SbInSe2 (Cm)

SbInSe2 was derived from ScInSe2 (R3m) by replacing Sc by Al, then replacing Al by Sb.

How was it computed?
We optimised the atoms and lattice with plane-wave r2SCAN in our DFT code, keeping the symmetry. For comparison we relaxed it with the hybrid HSE06 (our DFT code) and PBEsol (our DFT code).

Computing times, on virtual CPUs of a shared AMD EPYC server
Method | k-points | One run
r2SCAN (our DFT code) | 12×12×12 | 3.1 min on 2 CPUs
PBEsol (our DFT code) | 12×12×12 | 88 s on 1 CPU
HSE06 (our DFT code) | 11×11×11 | 96 s on 16 CPUs
RPA@r2SCAN (VASP) | n/a | not given
One run is the wall time to compute the 4-atom cell from scratch, at fixed geometry with those k-points, plus any analysis of its bands, orbitals and charges, which differs between methods. The RPA's time for a cell covers about twenty starts of its program, on the primitive cell and several k-meshes, which count as one run.

To within 0.02 Å, the relaxed crystal has the higher symmetry R3m. In a test of crystals so near a higher symmetry, about one in twenty had stopped over 1 meV per atom short of its minimum. Spin-orbit coupling is left out of the properties listed below, though the crystal holds Sb.

Where are the atoms?
The crystal is monoclinic (Cm). Its primitive cell in extended XYZ format, in Å:
4
Lattice="2.0464 -3.5444 0 2.0468 3.5447 0.0007 0.0014 -2.3622 8.0176" pbc="T T T"
Sb 2.048 1.182 8.016
Se 2.048 -1.18 6.483
Se 2.047 -1.181 1.843
In 2.047 1.182 3.66

In has 3 Se at 2.98 Å; Sb has 6 Se at 2.82 to 3.00 Å.

What is known of its stability?
At 0 K, r2SCAN finds no imaginary vibration at the zone centre. The RPA's numerical error is about 5 meV per atom in a crystal with a clear gap and 15 in one without, or at times three times that, so it doesn't resolve smaller differences. In RPA@r2SCAN (VASP), at the r2SCAN geometry, this crystal's formation energy from the elements is −0.276 eV/atom.

What does the calculation predict?
Band gap (eV): r2SCAN gives 0.58, HSE06 gives 0.70
Formation energy (eV/atom): r2SCAN gives −0.298, HSE06 gives −0.267, PBEsol gives −0.266
Volume per atom (Å³): r2SCAN gives 29.08, HSE06 gives 28.96, PBEsol gives 26.97
Bulk modulus (GPa): PBEsol gives 35
Harmonic-mean hole mass (m_e): r2SCAN gives 0.26, HSE06 gives 0.28
Shear modulus (GPa): PBEsol gives 16

In r2SCAN the gap is nearly direct; the conduction edge is mainly In p and Sb p.